Relaxed structures: Ti4GeC2P

One point defect at a time was put into Ti4GeC2P: Ti vacancy (site 1 of 2); Ti vacancy (site 2 of 2); Ge interstitial. The perfect cell has 32 atoms. Its lattice was held, and the atoms relaxed.

A neutral Ti vacancy (site 1 of 2) in Ti4GeC2P (P-6m2), 32-atom cell, relaxed in r2SCAN:
{"group": "P3m1", "cell": {"a": 6.28, "c": 12.153}, "sites": [["C", "1b", "1/3", "2/3", 0.2636], ["C", "1b", "1/3", "2/3", 0.7391], ["C", "3d", 0.3346, 0.1673, 0.7398], ["C", "3d", 0.3487, 0.1743, 0.2559], ["Ge", "1a", 0, 0, 0.0008], ["Ge", "3d", 0.0098, 0.5049, 0.0002], ["P", "1c", "2/3", "1/3", 0.4972], ["P", "3d", 0.1622, 0.3244, 0.5006], ["Ti", "1a", 0, 0, 0.644], ["Ti", "1c", "2/3", "1/3", 0.1635], ["Ti", "1c", "2/3", "1/3", 0.8339], ["Ti", "3d", 0.0007, 0.5003, 0.6408], ["Ti", "3d", 0.1628, 0.3256, 0.1737], ["Ti", "3d", 0.1673, 0.3346, 0.8321], ["Ti", "3d", 0.5014, 0.0029, 0.3568]]}

A neutral Ti vacancy (site 1 of 2) in Ti4GeC2P (P-6m2), 32-atom cell, relaxed in PBEsol:
{"group": "P3m1", "cell": {"a": 6.199, "c": 12.155}, "sites": [["C", "1b", "1/3", "2/3", 0.2633], ["C", "1b", "1/3", "2/3", 0.7389], ["C", "3d", 0.3352, 0.1676, 0.7397], ["C", "3d", 0.3462, 0.1731, 0.257], ["Ge", "1a", 0, 0, 0.0008], ["Ge", "3d", 0.0075, 0.5038, 0.0006], ["P", "1c", "2/3", "1/3", 0.4968], ["P", "3d", 0.1588, 0.3177, 0.4991], ["Ti", "1a", 0, 0, 0.646], ["Ti", "1c", "2/3", "1/3", 0.1645], ["Ti", "1c", "2/3", "1/3", 0.8336], ["Ti", "3d", 0.0006, 0.5003, 0.6419], ["Ti", "3d", 0.163, 0.326, 0.1733], ["Ti", "3d", 0.1673, 0.3345, 0.8319], ["Ti", "3d", 0.5013, 0.0026, 0.3558]]}

A neutral Ti vacancy (site 2 of 2) in Ti4GeC2P (P-6m2), 32-atom cell, relaxed in r2SCAN:
{"group": "P3m1", "cell": {"a": 6.28, "c": 12.153}, "sites": [["C", "1c", "2/3", "1/3", 0.2587], ["C", "1c", "2/3", "1/3", 0.7374], ["C", "3d", 0.1673, 0.3347, 0.7376], ["C", "3d", 0.1743, 0.3485, 0.266], ["Ge", "1b", "1/3", "2/3", 0.0007], ["Ge", "3d", 0.3241, 0.162, 0.0018], ["P", "1a", 0, 0, 0.4989], ["P", "3d", 0.5034, 0.0068, 0.4998], ["Ti", "1a", 0, 0, 0.8299], ["Ti", "1b", "1/3", "2/3", 0.3631], ["Ti", "1b", "1/3", "2/3", 0.6392], ["Ti", "3d", 0.0047, 0.5023, 0.1708], ["Ti", "3d", 0.3266, 0.1633, 0.3541], ["Ti", "3d", 0.3329, 0.1665, 0.6401], ["Ti", "3d", 0.5007, 0.0014, 0.8306]]}

A neutral Ti vacancy (site 2 of 2) in Ti4GeC2P (P-6m2), 32-atom cell, relaxed in PBEsol:
{"group": "P3m1", "cell": {"a": 6.199, "c": 12.155}, "sites": [["C", "1c", "2/3", "1/3", 0.2586], ["C", "1c", "2/3", "1/3", 0.7378], ["C", "3d", 0.1675, 0.3349, 0.7379], ["C", "3d", 0.1731, 0.3463, 0.2648], ["Ge", "1b", "1/3", "2/3", 0.001], ["Ge", "3d", 0.3233, 0.1617, 0.0024], ["P", "1a", 0, 0, 0.4993], ["P", "3d", 0.5037, 0.0075, 0.499], ["Ti", "1a", 0, 0, 0.8299], ["Ti", "1b", "1/3", "2/3", 0.362], ["Ti", "1b", "1/3", "2/3", 0.6406], ["Ti", "3d", 0.0043, 0.5021, 0.1705], ["Ti", "3d", 0.327, 0.1635, 0.3535], ["Ti", "3d", 0.3327, 0.1664, 0.6416], ["Ti", "3d", 0.5005, 0.001, 0.8308]]}

A neutral Ge interstitial in Ti4GeC2P (P-6m2), 32-atom cell, relaxed in r2SCAN:
{"group": "P-6", "cell": {"a": 6.28, "c": 12.153}, "sites": [["C", "2h", "1/3", "2/3", 0.2333], ["C", "6l", 0.3313, 0.1642, 0.2342], ["Ge", "1b", 0, 0, 0.5], ["Ge", "1d", "1/3", "2/3", 0.5], ["Ge", "3k", 0.4299, 0.0873, 0.5], ["P", "1e", "2/3", "1/3", 0], ["P", "3j", 0.1664, 0.3337, 0], ["Ti", "2g", 0, 0, 0.1387], ["Ti", "2i", "2/3", "1/3", 0.324], ["Ti", "6l", 0.0011, 0.5009, 0.1389], ["Ti", "6l", 0.1666, 0.3334, 0.3282]]}

A neutral Ge interstitial in Ti4GeC2P (P-6m2), 32-atom cell, relaxed in PBEsol:
{"group": "P-6", "cell": {"a": 6.199, "c": 12.155}, "sites": [["C", "2h", "1/3", "2/3", 0.2343], ["C", "6l", 0.3311, 0.1639, 0.2346], ["Ge", "1b", 0, 0, 0.5], ["Ge", "1d", "1/3", "2/3", 0.5], ["Ge", "3k", 0.431, 0.0898, 0.5], ["P", "1e", "2/3", "1/3", 0], ["P", "3j", 0.1665, 0.334, 0], ["Ti", "2g", 0, 0, 0.1396], ["Ti", "2i", "2/3", "1/3", 0.324], ["Ti", "6l", 0.001, 0.5009, 0.1398], ["Ti", "6l", 0.1655, 0.8321, 0.329]]}
